Relaxed structures: Cd3Zn2S5

In Cd3Zn2S5, every Zn atom was replaced by Mg or Hg. Each began in the structure of Cd3Zn2S5, and the atoms and the lattice relaxed within its symmetry.

Cd3Zn2S5 (R3m), relaxed in r2SCAN (our DFT code):
{"group": "R3m", "cell": {"a": 4.001, "c": 49.708}, "sites": [["Cd", "3a", 0, 0, 0.2033], ["Cd", "3a", 0, 0, 0.3954], ["Cd", "3a", 0, 0, 0.7994], ["S", "3a", 0, 0, 0.1525], ["S", "3a", 0, 0, 0.3444], ["S", "3a", 0, 0, 0.5562], ["S", "3a", 0, 0, 0.7486], ["S", "3a", 0, 0, 0.9501], ["Zn", "3a", 0, 0, 0.603], ["Zn", "3a", 0, 0, 0.997]]}

Cd3Zn2S5 (R3m), relaxed in SCAN (VASP):
{"group": "R3m", "cell": {"a": 3.99, "c": 49.544}, "sites": [["Cd", "3a", 0, 0, 0.2007], ["Cd", "3a", 0, 0, 0.6047], ["Cd", "3a", 0, 0, 0.7967], ["S", "3a", 0, 0, 0.0498], ["S", "3a", 0, 0, 0.2515], ["S", "3a", 0, 0, 0.4437], ["S", "3a", 0, 0, 0.6557], ["S", "3a", 0, 0, 0.8475], ["Zn", "3a", 0, 0, 0.0028], ["Zn", "3a", 0, 0, 0.397]]}

Cd3Zn2S5 (R3m), relaxed in LDA (CP2K):
{"group": "R3m", "cell": {"a": 3.942, "c": 49.048}, "sites": [["Cd", "3a", 0, 0, 0.2007], ["Cd", "3a", 0, 0, 0.6049], ["Cd", "3a", 0, 0, 0.7966], ["S", "3a", 0, 0, 0.0499], ["S", "3a", 0, 0, 0.2515], ["S", "3a", 0, 0, 0.4434], ["S", "3a", 0, 0, 0.6559], ["S", "3a", 0, 0, 0.8474], ["Zn", "3a", 0, 0, 0.0029], ["Zn", "3a", 0, 0, 0.3967]]}

Cd3Mg2S5 (R3m), relaxed in r2SCAN (our DFT code):
{"group": "R3m", "cell": {"a": 4.096, "c": 50.193}, "sites": [["Cd", "3a", 0, 0, 0.2016], ["Cd", "3a", 0, 0, 0.3979], ["Cd", "3a", 0, 0, 0.7998], ["Mg", "3a", 0, 0, 0.6016], ["Mg", "3a", 0, 0, 0.9989], ["S", "3a", 0, 0, 0.151], ["S", "3a", 0, 0, 0.3471], ["S", "3a", 0, 0, 0.5529], ["S", "3a", 0, 0, 0.7492], ["S", "3a", 0, 0, 0.9501]]}

Cd3Mg2S5 (R3m), relaxed in PBEsol (our DFT code):
{"group": "R3m", "cell": {"a": 4.074, "c": 49.786}, "sites": [["Cd", "3a", 0, 0, 0.2014], ["Cd", "3a", 0, 0, 0.3982], ["Cd", "3a", 0, 0, 0.7999], ["Mg", "3a", 0, 0, 0.6014], ["Mg", "3a", 0, 0, 0.9992], ["S", "3a", 0, 0, 0.1508], ["S", "3a", 0, 0, 0.3475], ["S", "3a", 0, 0, 0.5523], ["S", "3a", 0, 0, 0.7493], ["S", "3a", 0, 0, 0.95]]}

Cd3Mg2S5 (R3m), relaxed in LDA (CP2K):
{"group": "R3m", "cell": {"a": 4.062, "c": 49.608}, "sites": [["Cd", "3a", 0, 0, 0.2013], ["Cd", "3a", 0, 0, 0.3982], ["Cd", "3a", 0, 0, 0.7999], ["Mg", "3a", 0, 0, 0.6014], ["Mg", "3a", 0, 0, 0.9993], ["S", "3a", 0, 0, 0.1507], ["S", "3a", 0, 0, 0.3476], ["S", "3a", 0, 0, 0.5521], ["S", "3a", 0, 0, 0.7493], ["S", "3a", 0, 0, 0.9501]]}

Cd3Hg2S5 (R3m), relaxed in r2SCAN (our DFT code):
{"group": "R3m", "cell": {"a": 4.172, "c": 51.033}, "sites": [["Cd", "3a", 0, 0, 0.1999], ["Cd", "3a", 0, 0, 0.5995], ["Cd", "3a", 0, 0, 0.8003], ["Hg", "3a", 0, 0, 0.4004], ["Hg", "3a", 0, 0, 0.9998], ["S", "3a", 0, 0, 0.05], ["S", "3a", 0, 0, 0.2498], ["S", "3a", 0, 0, 0.4508], ["S", "3a", 0, 0, 0.6494], ["S", "3a", 0, 0, 0.8502]]}

Cd3Hg2S5 (R3m), relaxed in PBEsol (our DFT code):
{"group": "R3m", "cell": {"a": 4.136, "c": 50.57}, "sites": [["Cd", "3a", 0, 0, 0.1999], ["Cd", "3a", 0, 0, 0.5995], ["Cd", "3a", 0, 0, 0.8003], ["Hg", "3a", 0, 0, 0.4004], ["Hg", "3a", 0, 0, 0.9997], ["S", "3a", 0, 0, 0.0499], ["S", "3a", 0, 0, 0.2499], ["S", "3a", 0, 0, 0.4507], ["S", "3a", 0, 0, 0.6494], ["S", "3a", 0, 0, 0.8503]]}

Cd3Hg2S5 (R3m), relaxed in LDA (CP2K):
{"group": "R3m", "cell": {"a": 4.113, "c": 50.279}, "sites": [["Cd", "3a", 0, 0, 0.2], ["Cd", "3a", 0, 0, 0.5997], ["Cd", "3a", 0, 0, 0.8001], ["Hg", "3a", 0, 0, 0.4002], ["Hg", "3a", 0, 0, 0.9998], ["S", "3a", 0, 0, 0.05], ["S", "3a", 0, 0, 0.25], ["S", "3a", 0, 0, 0.4504], ["S", "3a", 0, 0, 0.6497], ["S", "3a", 0, 0, 0.8502]]}
